Relaxed structures: Y5Sc3Sb8

In Y5Sc3Sb8, every Sc atom was replaced by Ti, Mn, La or Lu. Each began in the structure of Y5Sc3Sb8, and the atoms and the lattice relaxed within its symmetry.

Y5Sc3Sb8 (R-3m), relaxed in PBEsol (VASP):
{"group": "R-3m", "cell": {"a": 8.495, "c": 20.788}, "sites": [["Sb", "6c", 0, 0, 0.2551], ["Sb", "18h", 0.0068, 0.5034, 0.2534], ["Sc", "9e", 0, 0.5, 0], ["Y", "3a", 0, 0, 0], ["Y", "3b", 0, 0, 0.5], ["Y", "9d", 0, 0.5, 0.5]]}

Y5Ti3Sb8 (R-3m), relaxed in PBEsol (VASP):
{"group": "R-3m", "cell": {"a": 8.31, "c": 20.498}, "sites": [["Sb", "6c", 0, 0, 0.2597], ["Sb", "18h", 0.0133, 0.5067, 0.2566], ["Ti", "9e", 0, 0.5, 0], ["Y", "3a", 0, 0, 0], ["Y", "3b", 0, 0, 0.5], ["Y", "9d", 0, 0.5, 0.5]]}

Y5Mn3Sb8 (R-3m), spin-polarized, relaxed in PBEsol (VASP):
{"group": "R-3m", "cell": {"a": 8.403, "c": 20.109}, "sites": [["Mn", "9e", 0, 0.5, 0], ["Sb", "6c", 0, 0, 0.263], ["Sb", "18h", 0.0163, 0.5082, 0.2582], ["Y", "3a", 0, 0, 0], ["Y", "3b", 0, 0, 0.5], ["Y", "9d", 0, 0.5, 0.5]]}

Y5La3Sb8 (R-3m), relaxed in PBEsol (VASP):
{"group": "R-3m", "cell": {"a": 8.839, "c": 21.606}, "sites": [["La", "9e", 0, 0.5, 0], ["Sb", "6c", 0, 0, 0.2455], ["Sb", "18h", 0.0059, 0.5029, 0.7529], ["Y", "3a", 0, 0, 0], ["Y", "3b", 0, 0, 0.5], ["Y", "9d", 0, 0.5, 0.5]]}

Y5Lu3Sb8 (R-3m), relaxed in PBEsol (VASP):
{"group": "R-3m", "cell": {"a": 8.592, "c": 21.039}, "sites": [["Lu", "9e", 0, 0.5, 0], ["Sb", "6c", 0, 0, 0.252], ["Sb", "18h", 0.0026, 0.5013, 0.2513], ["Y", "3a", 0, 0, 0], ["Y", "3b", 0, 0, 0.5], ["Y", "9d", 0, 0.5, 0.5]]}

Y5Lu3Sb8 (R-3m), held on the lattice of Y5Sc3Sb8, relaxed in r2SCAN (VASP):
{"group": "R-3m", "cell": {"a": 8.622, "c": 21.099}, "sites": [["Lu", "9e", 0, 0.5, 0], ["Sb", "6c", 0, 0, 0.252], ["Sb", "18h", 0.0026, 0.5013, 0.2513], ["Y", "3a", 0, 0, 0], ["Y", "3b", 0, 0, 0.5], ["Y", "9d", 0, 0.5, 0.5]]}

Y5Lu3Sb8 (R-3m), held on the lattice of Y5Sc3Sb8, relaxed in PBEsol (VASP):
{"group": "R-3m", "cell": {"a": 8.499, "c": 20.793}, "sites": [["Lu", "9e", 0, 0.5, 0], ["Sb", "6c", 0, 0, 0.252], ["Sb", "18h", 0.0026, 0.5013, 0.2513], ["Y", "3a", 0, 0, 0], ["Y", "3b", 0, 0, 0.5], ["Y", "9d", 0, 0.5, 0.5]]}
